Relaxed structures: In3GaAl2N6

One point defect at a time was put into In3GaAl2N6: In vacancy; Al-on-In antisite. The perfect cell has 24 atoms. Its lattice was held, and the atoms relaxed.

In3GaAl2N6 (R3), relaxed in HSE06:
{"group": "R3", "cell": {"a": 5.757, "c": 16.339}, "sites": [["Al", "3a", 0, 0, 0.0021], ["Al", "3a", 0, 0, 0.6679], ["Ga", "3a", 0, 0, 0.335], ["In", "9b", 0.0012, 0.3321, 0.8344], ["N", "3a", 0, 0, 0.1164], ["N", "3a", 0, 0, 0.4521], ["N", "3a", 0, 0, 0.7818], ["N", "9b", 0.0088, 0.3341, 0.6339]]}

In3GaAl2N6 (R3), relaxed in r2SCAN+D3(BJ):
{"group": "R3", "cell": {"a": 5.739, "c": 16.365}, "sites": [["Al", "3a", 0, 0, 0.002], ["Al", "3a", 0, 0, 0.6678], ["Ga", "3a", 0, 0, 0.3349], ["In", "9b", 0.0011, 0.3358, 0.5014], ["N", "3a", 0, 0, 0.1158], ["N", "3a", 0, 0, 0.4515], ["N", "3a", 0, 0, 0.7812], ["N", "9b", 0.0091, 0.3341, 0.6341]]}

A neutral In vacancy in In3GaAl2N6 (R3), 24-atom cell, spin-polarized, relaxed in HSE06:
23
Lattice="-2.8783 4.9853 0 2.8783 4.9853 0 -2.8783 1.6618 -10.8924" pbc="T T T"
Ga -2.868 4.999 -10.882
Al -2.917 8.307 -10.882
Al -2.867 11.597 -10.865
N -2.873 4.981 -8.962
N -0.004 6.639 -8.998
N -2.881 8.313 -9.019
In -3.837 6.655 -8.177
In -0.969 8.3 -8.158
In -0.951 4.978 -8.145
N -0.976 4.944 -5.982
N -3.787 6.653 -6.02
N -0.982 8.349 -5.989
Al -0.009 3.298 -5.431
Al -2.891 5.014 -5.438
Ga 0.043 6.649 -5.427
N 0.017 3.348 -3.568
N -2.874 4.989 -3.581
N -0.009 6.649 -3.52
In -0.979 4.979 -2.688
In -0.956 8.337 -2.69
N -0.992 5.018 -0.532
N -0.917 8.307 -0.537
N -0.986 1.616 -0.361

A neutral In vacancy in In3GaAl2N6 (R3), 24-atom cell, spin-polarized, relaxed in PBEsol:
23
Lattice="-2.8772 4.9834 0 2.8772 4.9834 0 -2.8772 1.6611 -10.9267" pbc="T T T"
Al -2.876 11.611 -10.912
N -2.872 4.984 -8.993
N 0.001 6.636 -9.031
N -2.884 8.31 -9.049
In -0.95 4.979 -8.17
In -3.836 6.654 -8.19
In -0.968 8.297 -8.187
N -0.975 4.947 -6.002
N -3.789 6.651 -6.025
N -0.98 8.345 -6.011
Al -2.887 5.006 -5.46
Al -0.006 3.305 -5.448
Ga 0.032 6.65 -5.439
N 0.017 3.353 -3.584
N -2.862 4.963 -3.598
N -0.011 6.649 -3.534
In -0.971 4.976 -2.685
In -0.963 8.326 -2.686
N -0.989 5.015 -0.53
N -0.922 8.305 -0.533
N -0.985 1.62 -0.359
Ga -0.004 3.317 0.001
Al -0.021 6.643 -0.001

A neutral In vacancy in In3GaAl2N6 (R3), 24-atom cell, spin-polarized, relaxed in r2SCAN:
23
Lattice="-2.8798 4.9879 0 2.8798 4.9879 0 -2.8798 1.6626 -10.9377" pbc="T T T"
Ga -2.875 4.995 -10.931
Al -2.911 8.313 -10.93
Al -2.872 11.612 -10.915
N -2.884 8.318 -9.064
N -2.875 4.985 -9.008
N -0.003 6.644 -9.045
In -0.951 4.982 -8.178
In -3.84 6.66 -8.206
In -0.97 8.305 -8.191
N -0.98 4.944 -6.004
N -3.789 6.655 -6.036
N -0.985 8.355 -6.01
Al -2.892 5.013 -5.463
Al -0.01 3.301 -5.449
Ga 0.038 6.652 -5.445
N 0.013 3.348 -3.588
N -2.869 4.979 -3.604
N -0.003 6.655 -3.54
In -0.972 4.982 -2.691
In -0.962 8.335 -2.693
N -0.992 5.025 -0.529
N -0.916 8.313 -0.534
N -0.987 1.619 -0.364

A neutral In vacancy in In3GaAl2N6 (R3), 24-atom cell, spin-polarized, relaxed in r2SCAN+D3(BJ):
23
Lattice="-2.8697 4.9704 0 2.8697 4.9704 0 -2.8697 1.6568 -10.91" pbc="T T T"
Ga -2.864 4.978 -10.908
Al -2.903 8.284 -10.907
Al -2.862 11.569 -10.892
N -2.864 4.965 -8.988
N -0.005 6.621 -9.025
N -2.871 8.29 -9.045
In -0.948 4.965 -8.153
In -3.826 6.636 -8.188
In -0.966 8.275 -8.163
N -0.976 4.928 -5.984
N -3.776 6.632 -6.025
N -0.981 8.326 -5.989
Al -0.012 3.287 -5.433
Al -2.883 4.999 -5.444
Ga 0.041 6.629 -5.428
N 0.004 3.32 -3.573
N -2.87 4.982 -3.588
N 0.016 6.63 -3.525
In -0.971 4.964 -2.688
In -0.957 8.307 -2.692
N -0.989 5.006 -0.529
N -0.914 8.283 -0.536
N -0.983 1.613 -0.371

A neutral Al-on-In antisite in In3GaAl2N6 (R3), 24-atom cell, relaxed in HSE06:
24
Lattice="-2.8783 4.9853 0 2.8783 4.9853 0 -2.8783 1.6618 -10.8924" pbc="T T T"
N -2.88 4.961 -8.977
N -0.022 6.666 -9.018
N -2.85 8.322 -9.038
In -0.948 4.981 -8.155
In -3.836 6.66 -8.209
In -0.968 8.305 -8.104
N -3.79 6.651 -6.011
N -0.981 4.941 -5.925
N -0.988 8.348 -5.901
Al -0.023 3.291 -5.356
Al -2.894 5.021 -5.369
Ga 0.041 6.641 -5.362
N -0.09 3.175 -3.456
N -2.963 5.136 -3.475
N 0.167 6.643 -3.417
Al -0.955 1.655 -2.733
In -0.971 4.98 -2.712
In -0.962 8.319 -2.726
N -0.978 1.618 -0.747
N -0.911 8.313 -0.557
N -0.985 5.025 -0.542
Ga -0.005 3.3 -0.027
Al 2.864 5.001 -0.022
Al 0.022 6.652 -0.035

A neutral Al-on-In antisite in In3GaAl2N6 (R3), 24-atom cell, relaxed in PBEsol:
24
Lattice="-2.8772 4.9834 0 2.8772 4.9834 0 -2.8772 1.6611 -10.9267" pbc="T T T"
N -0.022 6.663 -9.052
N -2.849 8.319 -9.071
N -2.879 4.959 -9.012
In -0.947 4.979 -8.173
In -3.836 6.658 -8.226
In -0.968 8.301 -8.121
N -3.79 6.648 -6.027
N -0.98 4.941 -5.943
N -0.985 8.343 -5.917
Al -0.022 3.292 -5.376
Al -2.891 5.017 -5.389
Ga 0.039 6.638 -5.382
N -0.091 3.174 -3.472
N -2.962 5.135 -3.49
N 0.168 6.641 -3.433
Al -0.953 1.655 -2.737
In -0.97 4.978 -2.717
In -0.962 8.315 -2.73
N -0.977 1.619 -0.751
N -0.913 8.309 -0.556
N -0.984 5.021 -0.542
Ga -0.006 3.298 -0.028
Al 2.862 5 -0.025
Al 0.024 6.649 -0.038

A neutral Al-on-In antisite in In3GaAl2N6 (R3), 24-atom cell, relaxed in r2SCAN:
24
Lattice="-2.8798 4.9879 0 2.8798 4.9879 0 -2.8798 1.6626 -10.9377" pbc="T T T"
N -0.022 6.67 -9.065
N -2.849 8.327 -9.085
N -2.881 4.963 -9.024
In -0.947 4.984 -8.184
In -3.839 6.665 -8.239
In -0.968 8.309 -8.131
N -3.79 6.654 -6.032
N -0.984 4.942 -5.943
N -0.99 8.355 -5.918
Al -0.024 3.293 -5.376
Al -2.896 5.023 -5.388
Ga 0.04 6.644 -5.383
N -0.093 3.172 -3.476
N -2.967 5.143 -3.495
N 0.172 6.646 -3.436
Al -0.955 1.656 -2.744
In -0.971 4.982 -2.721
In -0.963 8.322 -2.735
N -0.979 1.617 -0.755
N -0.909 8.317 -0.556
N -0.986 5.029 -0.541
Ga -0.005 3.302 -0.028
Al 2.865 5.005 -0.023
Al 0.024 6.656 -0.036

A neutral Al-on-In antisite in In3GaAl2N6 (R3), 24-atom cell, relaxed in r2SCAN+D3(BJ):
24
Lattice="-2.8697 4.9704 0 2.8697 4.9704 0 -2.8697 1.6568 -10.91" pbc="T T T"
N -2.839 8.298 -9.063
N -2.871 4.944 -9.002
N -0.023 6.647 -9.044
In -0.944 4.967 -8.161
In -3.825 6.641 -8.217
In -0.965 8.28 -8.107
N -3.777 6.63 -6.018
N -0.98 4.925 -5.928
N -0.986 8.325 -5.901
Al -0.024 3.281 -5.362
Al -2.885 5.005 -5.375
Ga 0.04 6.62 -5.37
N -0.093 3.161 -3.468
N -2.957 5.125 -3.487
N 0.172 6.622 -3.428
Al -0.951 1.65 -2.736
In -0.968 4.964 -2.712
In -0.96 8.293 -2.727
N -0.976 1.612 -0.754
N -0.906 8.288 -0.555
N -0.983 5.011 -0.539
Ga -0.005 3.289 -0.029
Al 2.854 4.987 -0.024
Al 0.025 6.633 -0.037
